Computed properties of Cs2Mg2Br3I3 (P-6m2)

The starting structure is that of CsMgBr3 (P6_3/mmc), with half of the Br replaced by I in one ordered arrangement.

Method
We optimised the atoms and lattice with plane-wave PBEsol in VASP, keeping the symmetry. We then ran the hybrid PBE0@PBE (GPAW) on the result. For comparison we relaxed it with the machine-learned potential PET-OMat-S.

Computing times, on virtual CPUs of a shared server
Method | k-points | One run
PBEsol (VASP) | 4×4×4 | not given
r2SCAN (GPAW) | 4×4×4 | 6 min on 4 CPUs
PBE0@PBE (GPAW) | 2×2×2 | 80 s on 2 CPUs
PET-OMat-S | n/a | under 1 s on 1 CPU
One run is the wall time to compute the 10-atom cell from scratch, at fixed geometry with those k-points, plus any analysis of its bands, orbitals and charges, which differs between methods.

Spin-orbit coupling is left out of the properties listed below, though the crystal holds I. The formation energy's elemental references include the Br2 molecule and the I2 molecule.

Structure
Hexagonal, P-6m2 (No. 187), with a = 7.938 Å, c = 6.723 Å
Mg 2g (0, 0, 0.239)
Br 3j (0.1545, 0.3090, 0)
I 3k (0.3349, 0.1675, 1/2)
Cs 1e (2/3, 1/3, 0), 1d (1/3, 2/3, 1/2)

Properties
Band gap (eV): PBEsol gives 3.48, PBE0@PBE gives 5.33
Formation energy (eV/atom): PBEsol gives −1.629, PET-OMat-S gives −1.593
Volume per atom (Å³): PBEsol gives 36.69, PET-OMat-S gives 40.20
Bulk modulus (GPa): PBEsol gives 13, PET-OMat-S gives 10

In PBEsol the gap is direct; the valence edge is mainly I p; the conduction edge is mainly Mg s, I s and Br s. RPBE in the program GPAW disagrees on the volume per atom, giving 44.82 Å³. Local-orbital BLYP+D3 in the program SIESTA disagrees on the formation energy, giving −2.101 eV/atom.

Stability
At 0 K, PBEsol finds a vibration that is very soft or unstable, though local-orbital BLYP+D3 in the program SIESTA finds no imaginary vibration at the zone centre.